Relaxed structures: Ba2SnO4

Shear strain was applied to Ba2SnO4 between [110] and [001]. The strain is the decrease of the right angle between them, in hundredths of a radian. Only the atoms relaxed in the strained cells.

Ba2SnO4 (I4/mmm), relaxed in HSE06 (VASP):
{"group": "I4/mmm", "cell": {"a": 4.155, "c": 13.258}, "sites": [["Ba", "4e", 0, 0, 0.3541], ["O", "4c", 0, 0.5, 0], ["O", "4e", 0, 0, 0.1554], ["Sn", "2a", 0, 0, 0]]}

Ba2SnO4 (I4/mmm), +1.5% shear strain between [110] and [001], relaxed in HSE06 (VASP):
{"group": "C2/m", "cell": {"a": 5.876, "b": 5.876, "c": 7.211, "beta": 113.18}, "sites": [["Ba", "4i", 0.1447, 0.5, 0.2919], ["O", "4e", 0.25, 0.25, 0], ["O", "4i", 0.1513, 0, 0.3109], ["Sn", "2a", 0, 0, 0]]}

Ba2SnO4 (I4/mmm), +1.5% shear strain between [110] and [001], relaxed in PBEsol (VASP):
{"group": "C2/m", "cell": {"a": 5.874, "b": 5.873, "c": 7.166, "beta": 113.33}, "sites": [["Ba", "4i", 0.1447, 0.5, 0.2921], ["O", "4e", 0.25, 0.25, 0], ["O", "4i", 0.1533, 0, 0.3148], ["Sn", "2a", 0, 0, 0]]}

Ba2SnO4 (I4/mmm), +1.5% shear strain between [110] and [001], relaxed in r2SCAN (VASP):
{"group": "C2/m", "cell": {"a": 5.885, "b": 5.885, "c": 7.239, "beta": 113.12}, "sites": [["Ba", "4i", 0.1448, 0.5, 0.2926], ["O", "4e", 0.25, 0.25, 0], ["O", "4i", 0.1515, 0, 0.3112], ["Sn", "2a", 0, 0, 0]]}

Ba2SnO4 (I4/mmm), +3% shear strain between [110] and [001], relaxed in HSE06 (VASP):
{"group": "C2/m", "cell": {"a": 5.876, "b": 5.876, "c": 7.171, "beta": 112.46}, "sites": [["Ba", "4i", 0.1434, 0.5, 0.292], ["O", "4e", 0.25, 0.25, 0], ["O", "4i", 0.1473, 0, 0.3109], ["Sn", "2a", 0, 0, 0]]}

Ba2SnO4 (I4/mmm), +3% shear strain between [110] and [001], relaxed in PBEsol (VASP):
{"group": "C2/m", "cell": {"a": 5.874, "b": 5.873, "c": 7.126, "beta": 112.61}, "sites": [["Ba", "4i", 0.1434, 0.5, 0.2922], ["O", "4e", 0.25, 0.25, 0], ["O", "4i", 0.1491, 0, 0.3148], ["Sn", "2a", 0, 0, 0]]}

Ba2SnO4 (I4/mmm), +3% shear strain between [110] and [001], relaxed in r2SCAN (VASP):
{"group": "C2/m", "cell": {"a": 5.886, "b": 5.885, "c": 7.199, "beta": 112.4}, "sites": [["Ba", "4i", 0.1432, 0.5, 0.2928], ["O", "4e", 0.25, 0.25, 0], ["O", "4i", 0.1474, 0, 0.3112], ["Sn", "2a", 0, 0, 0]]}

Ba2SnO4 (I4/mmm), +4.5% shear strain between [110] and [001], relaxed in HSE06 (VASP):
{"group": "C2/m", "cell": {"a": 5.877, "b": 5.876, "c": 7.131, "beta": 111.73}, "sites": [["Ba", "4i", 0.1422, 0.5, 0.2922], ["O", "4e", 0.25, 0.25, 0], ["O", "4i", 0.1433, 0, 0.3109], ["Sn", "2a", 0, 0, 0]]}

Ba2SnO4 (I4/mmm), +4.5% shear strain between [110] and [001], relaxed in PBEsol (VASP):
{"group": "C2/m", "cell": {"a": 5.875, "b": 5.873, "c": 7.087, "beta": 111.88}, "sites": [["Ba", "4i", 0.1421, 0.5, 0.2924], ["O", "4e", 0.25, 0.25, 0], ["O", "4i", 0.1452, 0, 0.3149], ["Sn", "2a", 0, 0, 0]]}

Ba2SnO4 (I4/mmm), +4.5% shear strain between [110] and [001], relaxed in r2SCAN (VASP):
{"group": "C2/m", "cell": {"a": 5.887, "b": 5.885, "c": 7.159, "beta": 111.67}, "sites": [["Ba", "4i", 0.1418, 0.5, 0.2929], ["O", "4e", 0.25, 0.25, 0], ["O", "4i", 0.1434, 0, 0.3113], ["Sn", "2a", 0, 0, 0]]}
